Hf2NbSnS8 (P2/m)

The starting structure is that of SnS2 (P-3m1), with 1/2 of the Sn replaced by Hf and 1/4 of the Sn replaced by Nb in one ordered arrangement.

r2SCAN+D3(BJ): meta-GGA DFT (our DFT code), gave the structure
HSE06+D3(BJ): hybrid DFT (our DFT code), at the r2SCAN+D3(BJ) geometry
rVV10: plane-wave DFT (our DFT code), relaxed for itself

Computing times, on virtual CPUs of a shared AMD EPYC server
Method | k-points | One run
r2SCAN+D3(BJ) (our DFT code) | 6×10×3 | 2 min on 2 CPUs
r2SCAN+D3(BJ) (VASP) | 6×10×3 | not given
rVV10 (our DFT code) | 6×10×3 | 1.7 min on 1 CPU
TM (VASP) | 6×10×3 | not given
r2SCAN+D3(BJ)-ATM+SOC (our DFT code) | 6×10×3 | 2.4 min on 4 CPUs
HSE06+D3(BJ) (our DFT code) | 6×10×3 | 2.4 min on 8 CPUs
PBEsol+DMFT (w2dynamics) | 10×6×4 | not given
One run is the wall time to compute the 12-atom cell from scratch, at fixed geometry with those k-points, plus any analysis of its bands, orbitals and charges, which differs between methods. DMFT's k-points and times are for primitive cells, which can have fewer atoms, and one run covers its bands and all the iterations of its loop.

The formation energy's elemental references include the S8 molecule. HSE06+D3(BJ) tends to make a metal's bands too wide and its moments too large, so a GGA is often nearer to measurement. The density of states is a broadened average over interpolated bands, and can be 20% or more from the value at the Fermi level itself. The k-mesh alone can make changes of about 3% in the density of states, so its trend here is hardly resolved.

The crystal is monoclinic (P2/m). Its primitive cell in POSCAR format:
Hf2NbSnS8
1.0
5.8725 0 -0.0001
0 3.5596 0
-0.0024 0 12.5258
S Nb Sn Hf
8 1 1 2
Direct
0.7558 0 0.8389
0.2509 0.5 0.9246
0.7569 0.5 0.5893
0.2563 0 0.6724
0.7437 0 0.3276
0.2431 0.5 0.4107
0.7491 0.5 0.0754
0.2442 0 0.1611
0 0 0
0 0 0.5
0.0141 0.5 0.7565
0.9859 0.5 0.2435

Property | r2SCAN+D3(BJ) | HSE06+D3(BJ) | rVV10
Formation energy (eV/atom) | −1.356 | n/a | −1.215
Volume per atom (Å³) | 21.82 | n/a | 22.39
Bulk modulus (GPa) | n/a | n/a | 39
Density of states within 0.4 eV of E_F (states/eV per atom) | 0.26 | 0.19 | 0.28
Shear modulus (GPa) | n/a | n/a | 24

It has no band gap in r2SCAN+D3(BJ), and the states at the Fermi level are mainly Nb d and S p. It has none in HSE06+D3(BJ) either. Dynamical mean-field theory (PBEsol+DMFT in w2dynamics; U = 3 eV and J = 0.48 eV on Nb d; a static U of 3 eV on S p) describes the paramagnet at 600 K. Such results depend on U and J, and some true Mott insulators stay metals. The paramagnet is a Fermi liquid. It has a mass enhancement of 1.1 and no large unscreened d moment.

At 0 K, rVV10 finds no imaginary vibration at the zone centre.